Relaxed structures: In5PAs2Sb2

Biaxial strain was applied to In5PAs2Sb2 in the (0001) plane. Positive strain is tensile. Indices refer to the conventional cell of the ordered crystal (R3m). The atoms and the rest of the lattice relaxed, so that the only stress is the imposed one.

In5PAs2Sb2 (R3m), -3% biaxial strain in the (0001) plane, relaxed in PBE (VASP):
{"group": "R3m", "cell": {"a": 4.336, "c": 55.853}, "sites": [["As", "3a", 0, 0, 0.2522], ["As", "3a", 0, 0, 0.4492], ["In", "3a", 0, 0, 0.2045], ["In", "3a", 0, 0, 0.4015], ["In", "3a", 0, 0, 0.6019], ["In", "3a", 0, 0, 0.799], ["In", "3a", 0, 0, 0.996], ["P", "3a", 0, 0, 0.6483], ["Sb", "3a", 0, 0, 0.0472], ["Sb", "3a", 0, 0, 0.8501]]}

In5PAs2Sb2 (R3m), -1.5% biaxial strain in the (0001) plane, relaxed in PBE (VASP):
{"group": "R3m", "cell": {"a": 4.403, "c": 55.354}, "sites": [["As", "3a", 0, 0, 0.5505], ["As", "3a", 0, 0, 0.7476], ["In", "3a", 0, 0, 0.0042], ["In", "3a", 0, 0, 0.2013], ["In", "3a", 0, 0, 0.3983], ["In", "3a", 0, 0, 0.5988], ["In", "3a", 0, 0, 0.7958], ["P", "3a", 0, 0, 0.3515], ["Sb", "3a", 0, 0, 0.1496], ["Sb", "3a", 0, 0, 0.9524]]}

In5PAs2Sb2 (R3m), +1.5% biaxial strain in the (0001) plane, relaxed in PBE (VASP):
{"group": "R3m", "cell": {"a": 4.537, "c": 54.419}, "sites": [["As", "3a", 0, 0, 0.5501], ["As", "3a", 0, 0, 0.7472], ["In", "3a", 0, 0, 0.0046], ["In", "3a", 0, 0, 0.2017], ["In", "3a", 0, 0, 0.3988], ["In", "3a", 0, 0, 0.5993], ["In", "3a", 0, 0, 0.7963], ["P", "3a", 0, 0, 0.3511], ["Sb", "3a", 0, 0, 0.149], ["Sb", "3a", 0, 0, 0.9518]]}

In5PAs2Sb2 (R3m), +3% biaxial strain in the (0001) plane, relaxed in PBE (VASP):
{"group": "R3m", "cell": {"a": 4.604, "c": 53.97}, "sites": [["As", "3a", 0, 0, 0.5499], ["As", "3a", 0, 0, 0.7471], ["In", "3a", 0, 0, 0.0048], ["In", "3a", 0, 0, 0.2019], ["In", "3a", 0, 0, 0.399], ["In", "3a", 0, 0, 0.5996], ["In", "3a", 0, 0, 0.7966], ["P", "3a", 0, 0, 0.3509], ["Sb", "3a", 0, 0, 0.1487], ["Sb", "3a", 0, 0, 0.9515]]}

In5PAs2Sb2 (R3m), +3% biaxial strain in the (0001) plane, other dimensions held, relaxed in PBE (VASP):
{"group": "R3m", "cell": {"a": 4.604, "c": 54.878}, "sites": [["As", "3a", 0, 0, 0.5501], ["As", "3a", 0, 0, 0.7473], ["In", "3a", 0, 0, 0.0046], ["In", "3a", 0, 0, 0.2017], ["In", "3a", 0, 0, 0.3989], ["In", "3a", 0, 0, 0.5994], ["In", "3a", 0, 0, 0.7964], ["P", "3a", 0, 0, 0.3512], ["Sb", "3a", 0, 0, 0.1488], ["Sb", "3a", 0, 0, 0.9516]]}
